Relaxed structures: ScInS3

Sheets with different numbers of (001) layers were taken from layered ScInS3, stacked as in the bulk. Indices refer to the conventional cell of the ordered crystal (P21/m). Each sheet stands free in vacuum, and its atoms and in-plane lattice relaxed.

ScInS3 (P21/m), relaxed in HSE06+D3 (VASP):
{"group": "P2_1/m", "cell": {"a": 6.476, "b": 3.848, "c": 10.039, "beta": 98.83}, "sites": [["In", "2e", 0.4865, 0.25, 0.2843], ["S", "2e", 0.1479, 0.75, 0.7237], ["S", "2e", 0.2261, 0.25, 0.0629], ["S", "2e", 0.3168, 0.75, 0.3724], ["Sc", "2e", 0.0161, 0.75, 0.1626]]}

ScInS3 (P21/m), relaxed in rVV10 (our DFT code):
{"group": "P2_1/m", "cell": {"a": 6.551, "b": 3.886, "c": 9.951, "beta": 98.6}, "sites": [["In", "2e", 0.4948, 0.25, 0.2905], ["S", "2e", 0.1368, 0.75, 0.717], ["S", "2e", 0.2304, 0.25, 0.0604], ["S", "2e", 0.3152, 0.75, 0.3772], ["Sc", "2e", 0.0179, 0.75, 0.1619]]}

ScInS3 (P21/m), relaxed in r2SCAN+D3(BJ) (our DFT code):
{"group": "P2_1/m", "cell": {"a": 6.489, "b": 3.85, "c": 9.926, "beta": 99.76}, "sites": [["In", "2e", 0.4891, 0.25, 0.2965], ["S", "2e", 0.1498, 0.75, 0.7245], ["S", "2e", 0.2268, 0.25, 0.0674], ["S", "2e", 0.3132, 0.75, 0.3803], ["Sc", "2e", 0.0127, 0.75, 0.1624]]}

ScInS3 (P21/m), relaxed in r2SCAN+rVV10 (our DFT code):
{"group": "P2_1/m", "cell": {"a": 6.491, "b": 3.85, "c": 9.931, "beta": 99.5}, "sites": [["In", "2e", 0.4898, 0.25, 0.2937], ["S", "2e", 0.1467, 0.75, 0.7227], ["S", "2e", 0.2281, 0.25, 0.0654], ["S", "2e", 0.315, 0.75, 0.379], ["Sc", "2e", 0.0148, 0.75, 0.1627]]}

A sheet of ScInS3 (P21/m), 1 layer, relaxed in HSE06+D3 (VASP):
10
Lattice="6.4556 0 0 0 3.8418 0 0 0 20.4225" pbc="T T F"
S 4.879 0.96 6.526
S 1.318 2.881 7.429
In 3.703 2.881 7.484
Sc 0.079 0.96 8.572
S 5.066 2.881 9.641
S 1.39 0.96 10.781
Sc 6.376 2.881 11.851
In 2.753 0.96 12.939
S 5.138 0.96 12.994
S 1.576 2.881 13.897

A sheet of ScInS3 (P21/m), 1 layer, relaxed in rVV10 (our DFT code):
10
Lattice="6.5029 0 0 0 3.8747 0 0 0 20.4225" pbc="T T F"
S 4.807 0.969 6.553
S 1.174 2.906 7.368
In 3.596 2.906 7.545
Sc 6.498 0.969 8.588
S 5.033 2.906 9.731
S 1.47 0.969 10.692
Sc 0.005 2.906 11.834
In 2.907 0.969 12.877
S 5.329 0.969 13.054
S 1.696 2.906 13.869

A sheet of ScInS3 (P21/m), 1 layer, relaxed in r2SCAN+D3(BJ) (our DFT code):
10
Lattice="6.437 0 0 0 3.8361 0 0 0 20.4225" pbc="T T F"
S 4.768 0.959 6.577
S 1.214 2.877 7.414
In 3.602 2.877 7.569
Sc 0.01 0.959 8.587
S 4.99 2.877 9.714
S 1.447 0.959 10.709
Sc 6.427 2.877 11.836
In 2.835 0.959 12.853
S 5.223 0.959 13.009
S 1.669 2.877 13.846

A sheet of ScInS3 (P21/m), 1 layer, relaxed in r2SCAN+rVV10 (our DFT code):
10
Lattice="6.437 0 0 0 3.8356 0 0 0 20.4225" pbc="T T F"
S 4.755 0.959 6.583
S 1.203 2.877 7.407
In 3.59 2.877 7.58
Sc 0.002 0.959 8.585
S 4.985 2.877 9.722
S 1.452 0.959 10.701
Sc 6.436 2.877 11.837
In 2.847 0.959 12.843
S 5.234 0.959 13.016
S 1.682 2.877 13.84

A sheet of ScInS3 (P21/m), 2 layers, relaxed in HSE06+D3 (VASP):
20
Lattice="6.4638 0 0 0 3.8424 0 0 0 30.2619" pbc="T T F"
S 4.878 0.961 6.441
S 1.308 2.882 7.362
In 3.694 2.882 7.388
Sc 0.067 0.961 8.5
S 5.049 2.882 9.548
S 1.348 0.961 10.728
Sc 6.322 2.882 11.761
In 2.706 0.961 12.909
S 5.088 0.961 12.897
S 1.494 2.882 13.822
S 3.503 0.961 16.44
In 2.291 2.882 17.353
S 6.373 2.882 17.365
Sc 5.139 0.961 18.501
S 3.649 2.882 19.534
S 6.412 0.961 20.713
Sc 4.929 2.882 21.761
In 1.303 0.961 22.874
S 3.689 0.961 22.9
S 0.119 2.882 23.821

A sheet of ScInS3 (P21/m), 2 layers, relaxed in rVV10 (our DFT code):
20
Lattice="6.5191 0 0 0 3.8784 0 0 0 30.2619" pbc="T T F"
S 4.718 0.97 6.543
S 1.072 2.909 7.386
In 3.498 2.909 7.516
Sc 6.407 0.97 8.598
S 4.919 2.909 9.709
S 1.32 0.97 10.734
Sc 6.345 2.909 11.822
In 2.748 0.97 12.962
S 5.172 0.97 13.041
S 1.486 2.909 13.886
S 3.553 0.97 16.376
S 6.387 2.909 17.221
In 2.292 2.909 17.3
Sc 5.213 0.97 18.44
S 3.72 2.909 19.528
S 0.12 0.97 20.553
Sc 5.151 2.909 21.664
In 1.542 0.97 22.746
S 3.967 0.97 22.876
S 0.321 2.909 23.719

A sheet of ScInS3 (P21/m), 2 layers, relaxed in r2SCAN+D3(BJ) (our DFT code):
20
Lattice="6.451 0 0 0 3.8396 0 0 0 30.2619" pbc="T T F"
S 4.751 0.96 6.588
S 1.183 2.88 7.46
In 3.574 2.88 7.56
Sc 6.423 0.96 8.624
S 4.943 2.88 9.713
S 1.357 0.96 10.782
Sc 6.32 2.88 11.849
In 2.729 0.96 12.97
S 5.116 0.96 13.013
S 1.51 2.88 13.889
S 3.477 0.96 16.372
S 6.322 2.88 17.249
In 2.258 2.88 17.292
Sc 5.118 0.96 18.413
S 3.63 2.88 19.48
S 0.044 0.96 20.549
Sc 5.015 2.88 21.638
In 1.413 0.96 22.702
S 3.804 0.96 22.802
S 0.236 2.88 23.674

A sheet of ScInS3 (P21/m), 2 layers, relaxed in r2SCAN+rVV10 (our DFT code):
20
Lattice="6.4555 0 0 0 3.84 0 0 0 30.2619" pbc="T T F"
S 4.794 0.96 6.579
S 1.224 2.88 7.448
In 3.615 2.88 7.55
Sc 0.011 0.96 8.613
S 4.986 2.88 9.704
S 1.392 0.96 10.777
Sc 6.357 2.88 11.843
In 2.762 0.96 12.971
S 5.152 0.96 13.015
S 1.538 2.88 13.887
S 3.452 0.96 16.375
S 6.294 2.88 17.247
In 2.228 2.88 17.291
Sc 5.089 0.96 18.418
S 3.598 2.88 19.485
S 0.005 0.96 20.558
Sc 4.979 2.88 21.649
In 1.375 0.96 22.712
S 3.767 0.96 22.814
S 0.196 2.88 23.683
